Relaxed structures: In6AlP2As5

One point defect at a time was put into In6AlP2As5: Al-on-P antisite (next to 4 In); In vacancy (site 3 of 6). The perfect cell has 42 atoms. Its lattice was held, and the atoms relaxed.

In6AlP2As5 (Cm), relaxed in r2SCAN:
{"group": "Cm", "cell": {"a": 7.334, "b": 4.234, "c": 24.336, "beta": 95.77}, "sites": [["Al", "2a", 0.4655, 0.5, 0.8962], ["As", "2a", 0.0729, 0.5, 0.7184], ["As", "2a", 0.2123, 0.5, 0.1369], ["As", "2a", 0.2889, 0, 0.8666], ["As", "2a", 0.357, 0.5, 0.5712], ["As", "2a", 0.428, 0, 0.284], ["In", "2a", 0.0365, 0.5, 0.6096], ["In", "2a", 0.1075, 0, 0.3225], ["In", "2a", 0.176, 0.5, 0.028], ["In", "2a", 0.2524, 0, 0.757], ["In", "2a", 0.3208, 0.5, 0.4622], ["In", "2a", 0.3917, 0, 0.1752], ["P", "2a", 0.1428, 0, 0.4282], ["P", "2a", 0.4979, 0.5, 0.9939]]}

In6AlP2As5 (Cm), relaxed in PBEsol:
{"group": "Cm", "cell": {"a": 7.309, "b": 4.22, "c": 24.235, "beta": 95.77}, "sites": [["Al", "2a", 0.0346, 0, 0.1038], ["As", "2a", 0.072, 0.5, 0.7159], ["As", "2a", 0.1431, 0, 0.4289], ["As", "2a", 0.211, 0.5, 0.1333], ["As", "2a", 0.2877, 0, 0.8632], ["As", "2a", 0.4271, 0, 0.2816], ["In", "2a", 0.1083, 0.5, 0.8248], ["In", "2a", 0.1793, 0, 0.538], ["In", "2a", 0.2476, 0.5, 0.2429], ["In", "2a", 0.3241, 0, 0.9721], ["In", "2a", 0.3925, 0.5, 0.6774], ["In", "2a", 0.4636, 0, 0.3904], ["P", "2a", 0.002, 0, 0.0059], ["P", "2a", 0.3572, 0.5, 0.5718]]}

In6AlP2As5 (Cm), relaxed in r2SCAN+D4:
{"group": "Cm", "cell": {"a": 7.309, "b": 4.22, "c": 24.256, "beta": 95.76}, "sites": [["Al", "2a", 0.4654, 0.5, 0.8962], ["As", "2a", 0.0729, 0.5, 0.7185], ["As", "2a", 0.2123, 0.5, 0.1368], ["As", "2a", 0.2889, 0, 0.8667], ["As", "2a", 0.357, 0.5, 0.5712], ["As", "2a", 0.428, 0, 0.284], ["In", "2a", 0.0365, 0.5, 0.6097], ["In", "2a", 0.1075, 0, 0.3226], ["In", "2a", 0.176, 0.5, 0.0279], ["In", "2a", 0.2524, 0, 0.7571], ["In", "2a", 0.3208, 0.5, 0.4622], ["In", "2a", 0.3917, 0, 0.1752], ["P", "2a", 0.1428, 0, 0.4282], ["P", "2a", 0.4979, 0.5, 0.9938]]}

In6AlP2As5 (started in Cm), relaxed in HSE06:
{"group": "R3m", "cell": {"a": 4.235, "c": 72.592}, "sites": [["Al", "3a", 0, 0, 0.9655], ["As", "3a", 0, 0, 0.2888], ["As", "3a", 0, 0, 0.428], ["As", "3a", 0, 0, 0.5728], ["As", "3a", 0, 0, 0.7123], ["As", "3a", 0, 0, 0.8571], ["In", "3a", 0, 0, 0.1075], ["In", "3a", 0, 0, 0.2523], ["In", "3a", 0, 0, 0.3917], ["In", "3a", 0, 0, 0.5365], ["In", "3a", 0, 0, 0.676], ["In", "3a", 0, 0, 0.8207], ["P", "3a", 0, 0, 0.1427], ["P", "3a", 0, 0, 0.998]]}

In6AlP2As5 (started in Cm), relaxed in HSE12:
{"group": "R3m", "cell": {"a": 4.224, "c": 72.444}, "sites": [["Al", "3a", 0, 0, 0.9654], ["As", "3a", 0, 0, 0.2888], ["As", "3a", 0, 0, 0.428], ["As", "3a", 0, 0, 0.5728], ["As", "3a", 0, 0, 0.7123], ["As", "3a", 0, 0, 0.857], ["In", "3a", 0, 0, 0.1075], ["In", "3a", 0, 0, 0.2523], ["In", "3a", 0, 0, 0.3917], ["In", "3a", 0, 0, 0.5365], ["In", "3a", 0, 0, 0.676], ["In", "3a", 0, 0, 0.8207], ["P", "3a", 0, 0, 0.1427], ["P", "3a", 0, 0, 0.998]]}

A neutral Al-on-P antisite (next to 4 In) in In6AlP2As5 (Cm), 42-atom cell, spin-polarized, relaxed in r2SCAN:
42
Lattice="-6.3514 -3.667 0 0 -7.334 0 2.1171 1.2223 24.2129" pbc="T T T"
P -4.233 -7.334 0.152
P -2.117 -3.667 0.16
P 0 0.001 0.152
Al -4.233 -7.335 2.51
Al -0.001 -7.332 2.51
Al -2.119 -3.668 2.516
As -4.235 -9.779 3.221
As -2.118 -6.113 3.221
As 0 -2.445 3.208
In 0 -2.445 5.849
In -2.118 -6.113 5.868
In -4.236 -2.445 5.868
As -4.24 -4.893 6.783
As -0.001 -4.883 6.784
As -2.113 -1.226 6.784
In -4.258 -4.903 9.414
In -0.003 -4.867 9.414
In -2.099 -1.235 9.414
As -4.216 -7.348 10.344
As -0.003 -7.312 10.344
As -2.142 -3.681 10.34
In -4.185 -7.364 12.986
In -0.002 -7.276 12.986
In -2.165 -3.694 12.982
P -2.119 -6.111 13.843
P -4.234 -2.446 13.843
Al -0.002 -2.446 13.874
In -2.115 -6.11 16.409
In -4.232 -2.443 16.409
In 0.006 -2.441 16.513
As -2.135 -8.543 17.383
As -4.21 -4.875 17.386
As 0.003 -4.911 17.383
In -2.133 -8.546 20.006
In -4.216 -4.879 20.009
In 0.001 -4.908 20.006
As -4.247 -7.325 20.926
As -2.101 -3.658 20.927
As 0.001 -0.016 20.926
In -4.236 -7.332 23.553
In -2.114 -3.665 23.553
In 0.001 -0.003 23.553

A neutral Al-on-P antisite (next to 4 In) in In6AlP2As5 (Cm), 42-atom cell, spin-polarized, relaxed in PBEsol:
42
Lattice="-6.3302 -3.6547 0 0 -7.3095 0 2.1101 1.2182 24.112" pbc="T T T"
P -4.219 -7.31 0.145
P 0 -7.308 0.145
P -2.11 -3.655 0.155
Al -4.218 -7.311 2.501
Al 0 -7.307 2.501
Al -2.113 -3.656 2.509
As -4.221 -9.746 3.207
As -2.11 -6.092 3.207
As 0 -2.436 3.19
In -4.222 -9.746 5.845
In -2.111 -6.092 5.845
In 0 -2.436 5.821
As -4.226 -4.876 6.757
As -0.001 -4.866 6.757
As -2.104 -1.223 6.757
In -4.244 -4.887 9.379
In -0.002 -4.848 9.379
In -2.089 -1.232 9.379
As -4.2 -7.323 10.306
As -0.002 -7.285 10.306
As -2.134 -3.668 10.307
In -4.167 -7.339 12.939
In 0.001 -7.249 12.939
In -2.161 -3.684 12.94
P -2.109 -6.091 13.784
P -4.22 -2.436 13.784
Al 0.001 -2.436 13.81
In -2.109 -6.091 16.336
In -4.22 -2.436 16.336
In 0 -2.436 16.437
As -2.129 -8.516 17.307
As -4.2 -4.862 17.306
As 0 -4.895 17.307
In -2.128 -8.517 19.921
In -4.201 -4.862 19.921
In 0.001 -4.894 19.921
As -4.235 -7.299 20.838
As -2.094 -3.645 20.838
As 0.001 -0.018 20.838
In -4.222 -7.307 23.456
In -2.107 -3.653 23.457
In 0.001 -0.003 23.456

A neutral Al-on-P antisite (next to 4 In) in In6AlP2As5 (Cm), 42-atom cell, spin-polarized, relaxed in r2SCAN+D4:
42
Lattice="-6.3298 -3.6545 0 0 -7.309 0 2.1099 1.2182 24.1331" pbc="T T T"
P -4.219 -7.309 0.152
P -2.11 -3.654 0.16
P 0.001 0.001 0.152
Al -4.219 -7.31 2.503
Al -0.001 -7.307 2.503
Al -2.112 -3.656 2.509
As -4.221 -9.745 3.209
As -2.111 -6.092 3.209
As 0 -2.436 3.195
In -2.112 -6.093 5.847
In -4.222 -2.437 5.847
In -0.001 -2.437 5.827
As -4.227 -4.877 6.76
As -0.002 -4.868 6.761
As -2.107 -1.223 6.761
In -4.247 -4.888 9.382
In -0.004 -4.852 9.383
In -2.094 -1.232 9.383
As -4.204 -7.324 10.311
As -0.005 -7.288 10.311
As -2.137 -3.67 10.305
In -4.173 -7.34 12.945
In -0.003 -7.253 12.945
In -2.156 -3.681 12.937
P -2.113 -6.089 13.796
P -4.22 -2.44 13.796
Al -0.003 -2.438 13.829
In -2.106 -6.088 16.353
In -4.215 -2.434 16.353
In 0.01 -2.431 16.458
As -2.125 -8.513 17.325
As -4.192 -4.857 17.33
As 0.005 -4.893 17.325
In -2.125 -8.516 19.94
In -4.2 -4.861 19.944
In 0.002 -4.891 19.94
As -4.232 -7.3 20.858
As -2.092 -3.644 20.859
As 0.002 -0.015 20.858
In -4.222 -7.307 23.476
In -2.107 -3.653 23.477
In 0.001 -0.002 23.476

A neutral In vacancy (site 3 of 6) in In6AlP2As5 (Cm), 42-atom cell, relaxed in r2SCAN:
41
Lattice="-6.3514 -3.667 0 0 -7.334 0 2.1171 1.2223 24.2129" pbc="T T T"
P -4.236 -7.335 0.118
P -2.119 -3.668 0.105
P -0.001 -0.001 0.118
Al -4.236 -7.335 2.489
Al -2.119 -3.668 2.481
Al -0.001 -0.001 2.489
As -2.118 -6.111 3.227
As -4.235 -2.446 3.227
As -0.002 -2.446 3.23
In -2.117 -6.11 5.892
In -4.233 -2.445 5.892
In 0 -2.445 5.897
As -2.118 -8.554 6.853
As -4.232 -4.888 6.854
As 0.001 -4.891 6.853
In -4.235 -4.889 9.514
In 0.001 -4.887 9.513
In -2.114 -1.223 9.513
As -4.237 -7.331 10.459
As -2.111 -3.664 10.46
As 0.001 -0.004 10.459
In -4.286 -7.3 13.151
In -2.058 -3.633 13.154
In 0.004 -0.062 13.151
P -4.231 -9.776 13.892
P -2.113 -6.11 13.892
P 0.005 -2.442 14.082
In -2.118 -6.111 16.477
In -4.234 -2.446 16.477
As -4.496 -5.04 17.204
As 0.001 -4.59 17.206
As -1.858 -1.371 17.206
In -4.248 -4.897 19.83
In -0.002 -4.879 19.829
In -2.109 -1.229 19.829
As -4.233 -7.337 20.827
As -0.003 -7.331 20.827
As -2.122 -3.67 20.825
In -4.23 -7.338 23.471
In -0.001 -7.329 23.471
In -2.125 -3.671 23.47

A neutral In vacancy (site 3 of 6) in In6AlP2As5 (Cm), 42-atom cell, relaxed in PBEsol:
41
Lattice="-6.3302 -3.6547 0 0 -7.3095 0 2.1101 1.2182 24.112" pbc="T T T"
P -4.222 -7.31 0.096
P -2.111 -3.655 0.078
P -0.001 -0.001 0.096
Al -4.222 -7.31 2.468
Al -2.111 -3.655 2.456
Al -0.001 -0.002 2.468
As -2.111 -6.09 3.207
As -4.22 -2.438 3.207
As -0.002 -2.438 3.212
In -2.109 -6.089 5.865
In -4.218 -2.437 5.865
In 0 -2.437 5.874
As -2.112 -8.525 6.837
As -4.217 -4.871 6.838
As 0.002 -4.876 6.837
In -2.111 -8.527 9.491
In -4.218 -4.872 9.492
In 0.001 -4.874 9.491
As -4.227 -7.305 10.451
As -2.101 -3.65 10.453
As 0 -0.008 10.451
In -4.293 -7.263 13.14
In -2.031 -3.609 13.143
In 0.004 -0.086 13.14
P -4.217 -9.743 13.85
P -2.106 -6.09 13.85
P 0.005 -2.434 14.162
In -4.222 -9.745 16.43
In -2.11 -6.093 16.43
As -4.545 -5.061 17.089
As -0.002 -4.494 17.089
As -1.783 -1.41 17.089
In -4.237 -4.882 19.708
In -0.003 -4.859 19.704
In -2.1 -1.227 19.704
As -4.217 -7.315 20.709
As -0.003 -7.304 20.709
As -2.118 -3.659 20.709
In -4.214 -7.314 23.349
In -0.001 -7.302 23.349
In -2.119 -3.66 23.349

A neutral In vacancy (site 3 of 6) in In6AlP2As5 (Cm), 42-atom cell, relaxed in r2SCAN+D4:
41
Lattice="-6.3298 -3.6545 0 0 -7.309 0 2.1099 1.2182 24.1331" pbc="T T T"
P -4.222 -7.31 0.115
P -2.112 -3.656 0.101
P -0.002 -0.002 0.115
Al -4.222 -7.31 2.48
Al -2.112 -3.656 2.471
Al -0.002 -0.001 2.48
As -2.112 -6.091 3.214
As -4.221 -2.438 3.214
As -0.002 -2.438 3.218
In -2.109 -6.089 5.872
In -4.218 -2.436 5.872
In 0 -2.436 5.878
As -2.111 -8.525 6.834
As -4.217 -4.871 6.834
As 0.002 -4.875 6.834
In -4.219 -4.872 9.486
In 0.001 -4.871 9.485
In -2.107 -1.218 9.485
As -4.223 -7.305 10.432
As -2.102 -3.65 10.435
As 0.002 -0.004 10.432
In -4.275 -7.271 13.115
In -2.046 -3.618 13.121
In 0.005 -0.067 13.115
P -4.216 -9.742 13.848
P -2.105 -6.09 13.848
P 0.007 -2.433 14.068
In -4.222 -9.742 16.426
In -2.108 -6.095 16.426
As -4.489 -5.028 17.136
As -0.003 -4.553 17.137
As -1.835 -1.381 17.137
In -4.237 -4.883 19.757
In -0.004 -4.861 19.752
In -2.102 -1.227 19.752
As -4.219 -7.315 20.752
As -0.005 -7.305 20.752
As -2.118 -3.659 20.752
In -4.216 -7.314 23.388
In -0.002 -7.303 23.388
In -2.118 -3.659 23.388

A neutral In vacancy (site 3 of 6) in In6AlP2As5 (Cm), 42-atom cell, relaxed in HSE06:
41
Lattice="-6.3522 -3.6675 0 0 -7.3349 0 2.1174 1.2225 24.1972" pbc="T T T"
P -4.235 -7.334 0.115
P -2.117 -3.667 0.1
P 0.001 0 0.115
Al -4.235 -7.335 2.486
Al -2.117 -3.667 2.476
Al 0 0 2.486
As -2.117 -6.111 3.227
As -4.234 -2.446 3.227
As -0.001 -2.446 3.23
In -2.117 -6.111 5.89
In -4.234 -2.445 5.89
In -0.001 -2.445 5.895
As -2.119 -8.555 6.851
As -4.233 -4.889 6.851
As 0.001 -4.893 6.851
In -4.236 -4.89 9.509
In 0.001 -4.889 9.509
In -2.116 -1.223 9.509
As -4.24 -7.331 10.454
As -2.111 -3.664 10.453
As 0 -0.007 10.454
In -4.286 -7.306 13.143
In -2.067 -3.639 13.141
In -0.001 -0.059 13.143
P -2.119 -6.112 13.882
P -4.235 -2.446 13.882
P -0.002 -2.446 14.071
In -2.118 -6.111 16.459
In -4.234 -2.446 16.459
As -4.515 -5.051 17.19
As 0.001 -4.572 17.189
As -1.841 -1.381 17.189
In -4.251 -4.899 19.82
In 0 -4.87 19.821
In -2.1 -1.232 19.821
As -4.227 -7.339 20.811
As 0 -7.326 20.811
As -2.125 -3.672 20.811
In -4.228 -7.338 23.46
In 0 -7.327 23.46
In -2.123 -3.671 23.459
